Relaxed structures: CoNi

Hydrostatic pressure was applied to CoNi. The atoms and the lattice relaxed at each pressure.

CoNi (P4/mmm), spin-polarized, relaxed in rev-vdW-DF2 (VASP):
{"group": "P4/mmm", "cell": {"a": 2.438, "c": 3.567}, "sites": [["Co", "1a", 0, 0, 0], ["Ni", "1d", 0.5, 0.5, 0.5]]}

CoNi (P4/mmm), spin-polarized, relaxed in vdW-DF-cx (SIESTA):
{"group": "P4/mmm", "cell": {"a": 2.429, "c": 3.552}, "sites": [["Co", "1a", 0, 0, 0], ["Ni", "1d", 0.5, 0.5, 0.5]]}

CoNi (P4/mmm), at 5 GPa, spin-polarized, relaxed in PBEsol (Quantum ESPRESSO):
{"group": "P4/mmm", "cell": {"a": 2.41, "c": 3.507}, "sites": [["Co", "1a", 0, 0, 0], ["Ni", "1d", 0.5, 0.5, 0.5]]}

CoNi (P4/mmm), at 5 GPa, spin-polarized, relaxed in r2SCAN (VASP):
{"group": "P4/mmm", "cell": {"a": 2.412, "c": 3.573}, "sites": [["Co", "1a", 0, 0, 0], ["Ni", "1d", 0.5, 0.5, 0.5]]}

CoNi (P4/mmm), at 10 GPa, spin-polarized, relaxed in PBEsol (Quantum ESPRESSO):
{"group": "P4/mmm", "cell": {"a": 2.395, "c": 3.486}, "sites": [["Co", "1a", 0, 0, 0], ["Ni", "1d", 0.5, 0.5, 0.5]]}

CoNi (P4/mmm), at 10 GPa, spin-polarized, relaxed in r2SCAN (VASP):
{"group": "P4/mmm", "cell": {"a": 2.398, "c": 3.549}, "sites": [["Co", "1a", 0, 0, 0], ["Ni", "1d", 0.5, 0.5, 0.5]]}

CoNi (P4/mmm), at 15 GPa, spin-polarized, relaxed in PBEsol (Quantum ESPRESSO):
{"group": "P4/mmm", "cell": {"a": 2.381, "c": 3.466}, "sites": [["Co", "1a", 0, 0, 0], ["Ni", "1d", 0.5, 0.5, 0.5]]}

CoNi (P4/mmm), at 15 GPa, spin-polarized, relaxed in rev-vdW-DF2 (VASP):
{"group": "P4/mmm", "cell": {"a": 2.392, "c": 3.492}, "sites": [["Co", "1a", 0, 0, 0], ["Ni", "1d", 0.5, 0.5, 0.5]]}

CoNi (P4/mmm), at 15 GPa, spin-polarized, relaxed in r2SCAN (VASP):
{"group": "P4/mmm", "cell": {"a": 2.384, "c": 3.525}, "sites": [["Co", "1a", 0, 0, 0], ["Ni", "1d", 0.5, 0.5, 0.5]]}

CoNi (P4/mmm), at 15 GPa, spin-polarized, relaxed in vdW-DF-cx (SIESTA):
{"group": "P4/mmm", "cell": {"a": 2.395, "c": 3.465}, "sites": [["Co", "1a", 0, 0, 0], ["Ni", "1d", 0.5, 0.5, 0.5]]}
